Relaxed structures: PdPtSbBi

Films of PdPtSbBi with (11-20) faces were cut to different thicknesses. Each has the bulk's composition, and bare surfaces. The in-plane lattice was held at the bulk's, and all atoms relaxed.

The (11-20) surface of PdPtSbBi (P3m1), 4.2 Å film, relaxed in PBEsol (VASP):
8
Lattice="5.5563 0 0 0 7.3025 0 0 0 15.108" pbc="T T F"
Bi 1.395 5.472 6.141
Sb 4.157 1.83 6.319
Pt 2.785 0 7.548
Pd 5.553 0 7.547
Pt 2.785 3.651 7.56
Pd 5.553 3.651 7.561
Sb 4.157 5.481 8.789
Bi 1.395 1.821 8.967

The (11-20) surface of PdPtSbBi (P3m1), 6.3 Å film, relaxed in PBEsol (VASP):
12
Lattice="5.5563 0 0 0 7.3025 0 0 0 17.216" pbc="T T F"
Bi 1.458 6.075 6.402
Sb 4.125 1.312 6.581
Pd 5.531 3.697 6.718
Pt 2.79 3.66 6.796
Bi 1.315 2.288 8.608
Sb 4.162 4.93 8.608
Pd 0.011 7.168 8.608
Pt 2.821 7.244 8.608
Pt 2.79 3.66 10.42
Pd 5.531 3.697 10.498
Sb 4.125 1.312 10.635
Bi 1.458 6.075 10.814

The (11-20) surface of PdPtSbBi (P3m1), 8.4 Å film, relaxed in PBEsol (VASP):
16
Lattice="5.5563 0 0 0 7.3025 0 0 0 19.324" pbc="T T F"
Bi 1.837 5.8 6.232
Sb 4.503 1.589 6.403
Pt 2.704 3.355 7.137
Pd 5.479 3.993 7.092
Pd 0.089 6.877 8.033
Pt 2.94 0.343 8.175
Sb 3.734 5.126 8.746
Bi 0.941 2.126 8.818
Bi 0.941 5.777 10.506
Sb 3.734 1.475 10.578
Pt 2.94 3.994 11.149
Pd 0.089 3.226 11.291
Pd 5.479 0.342 12.232
Pt 2.704 7.006 12.187
Sb 4.503 5.241 12.921
Bi 1.837 2.149 13.091
